Relaxed structures: GaAlO3

In GaAlO3, every Ga atom was replaced by Sc or In. Each began in the structure of GaAlO3, and the atoms and the lattice relaxed within its symmetry.

InAlO3 (R3c), held on the lattice of GaAlO3, relaxed in PBEsol (VASP):
{"group": "R3c", "cell": {"a": 4.89, "c": 13.202}, "sites": [["Al", "6a", 0, 0, 0.3489], ["In", "6a", 0, 0, 0.1273], ["O", "18b", 0.0743, 0.3414, 0.9246]]}
